Relaxed structures: In4N2PAs

In In4N2PAs, every In atom was replaced by Al or Ga. Each began in the structure of In4N2PAs, and the atoms and the lattice relaxed within its symmetry.

In4N2PAs (Pm), relaxed in PBEsol (VASP):
{"group": "Pm", "cell": {"a": 6.475, "b": 3.827, "c": 6.678, "beta": 90.1}, "sites": [["As", "1a", 0.637, 0, 0.8373], ["In", "1a", 0.0436, 0, 0.8329], ["In", "1a", 0.4558, 0, 0.1739], ["In", "1b", 0.0292, 0.5, 0.3328], ["In", "1b", 0.4571, 0.5, 0.6588], ["N", "1a", 0.1217, 0, 0.1684], ["N", "1b", 0.1235, 0.5, 0.6632], ["P", "1b", 0.6321, 0.5, 0.3326]]}

Al4N2PAs (Pm), relaxed in PBEsol (VASP):
{"group": "Pm", "cell": {"a": 5.853, "b": 3.477, "c": 6.061, "beta": 90.03}, "sites": [["Al", "1a", 0.0526, 0, 0.8325], ["Al", "1a", 0.4471, 0, 0.1742], ["Al", "1b", 0.038, 0.5, 0.3333], ["Al", "1b", 0.4477, 0.5, 0.6582], ["As", "1a", 0.6361, 0, 0.8366], ["N", "1a", 0.1228, 0, 0.1692], ["N", "1b", 0.1243, 0.5, 0.6635], ["P", "1b", 0.6313, 0.5, 0.3325]]}

Ga4N2PAs (Pm), relaxed in PBEsol (VASP):
{"group": "Pm", "cell": {"a": 5.93, "b": 3.522, "c": 6.151, "beta": 90.03}, "sites": [["As", "1a", 0.6344, 0, 0.8369], ["Ga", "1a", 0.0449, 0, 0.8325], ["Ga", "1a", 0.4545, 0, 0.1745], ["Ga", "1b", 0.0307, 0.5, 0.3329], ["Ga", "1b", 0.455, 0.5, 0.6579], ["N", "1a", 0.1249, 0, 0.169], ["N", "1b", 0.1266, 0.5, 0.6634], ["P", "1b", 0.629, 0.5, 0.3329]]}
